Relaxed structures: BaFe2S3

Films of BaFe2S3 with (110) faces were cut to different thicknesses. Each has the bulk's composition, and bare surfaces. The in-plane lattice was held at the bulk's, and all atoms relaxed.

BaFe2S3 (Cmcm), relaxed in PBE (VASP) (doubtful):
{"group": "Cmcm", "cell": {"a": 8.752, "b": 10.718, "c": 5.166}, "sites": [["Ba", "4c", 0, 0.3198, 0.25], ["Fe", "8e", 0.145, 0, 0], ["S", "4c", 0, 0.1108, 0.75], ["S", "8g", 0.2099, 0.3901, 0.75]]}

The (110) surface of BaFe2S3 (Cmcm), 6.8 Å film, relaxed in PBE (VASP) (doubtful):
12
Lattice="5.1661 0 0 0 6.919 0 0 0 18.4443" pbc="T T F"
S 3.875 4.93 6.494
Ba 3.875 1.303 7.406
S 1.292 3.03 7.879
Fe 0 4.755 8.204
Fe 2.583 4.755 8.204
S 1.292 6.47 8.499
S 3.875 4.605 9.945
Fe 0 6.32 10.24
Fe 2.583 6.32 10.24
S 3.875 1.126 10.565
Ba 1.292 2.853 11.038
S 1.292 6.145 11.95

The (110) surface of BaFe2S3 (Cmcm), 13.6 Å film, relaxed in PBE (VASP) (doubtful):
24
Lattice="5.1661 0 0 0 6.919 0 0 0 25.2244" pbc="T T F"
S 3.875 4.968 6.468
Ba 3.875 1.339 7.419
S 1.292 3.04 7.938
Fe 2.589 4.762 8.173
Fe 5.16 4.762 8.173
S 1.292 6.474 8.466
S 3.875 4.604 9.914
Fe 2.588 6.322 10.201
Fe 5.161 6.322 10.201
S 3.875 1.121 10.538
Ba 1.292 2.91 11.387
S 1.292 6.168 11.924
S 3.875 3.525 13.301
Ba 3.875 6.784 13.837
S 1.292 1.653 14.687
Fe 0.005 3.371 15.024
Fe 2.578 3.371 15.024
S 1.292 5.089 15.311
S 3.875 3.219 16.758
Fe 0.006 4.932 17.051
Fe 2.577 4.932 17.051
S 3.875 6.653 17.286
Ba 1.292 1.435 17.806
S 1.292 4.725 18.757

The (110) surface of BaFe2S3 (Cmcm), 20.3 Å film, relaxed in PBE (VASP) (doubtful):
36
Lattice="5.1661 0 0 0 6.919 0 0 0 32.0046" pbc="T T F"
S 3.875 4.941 6.476
Ba 3.875 1.333 7.419
S 1.292 3.031 7.952
Fe 2.589 4.752 8.183
Fe 5.16 4.752 8.183
S 1.292 6.467 8.462
S 3.875 4.605 9.925
Fe 2.588 6.325 10.198
Fe 5.162 6.325 10.198
S 3.875 1.125 10.535
Ba 1.292 2.912 11.386
S 1.292 6.204 11.927
S 3.875 3.504 13.288
Ba 3.875 6.813 13.83
S 1.292 1.644 14.768
Fe 0.001 3.359 15.012
Fe 2.582 3.359 15.012
S 1.292 5.081 15.26
S 3.875 3.231 16.745
Fe 2.584 4.952 16.993
Fe 5.165 4.952 16.993
S 3.875 6.667 17.236
Ba 1.292 1.499 18.175
S 1.292 4.808 18.717
S 3.875 2.108 20.078
Ba 3.875 5.4 20.618
S 1.292 0.268 21.469
Fe 0.005 1.987 21.807
Fe 2.578 1.987 21.807
S 1.292 3.707 22.08
S 3.875 1.845 23.543
Fe 0.006 3.56 23.821
Fe 2.577 3.56 23.821
S 3.875 5.281 24.053
Ba 1.292 0.06 24.586
S 1.292 3.37 25.529
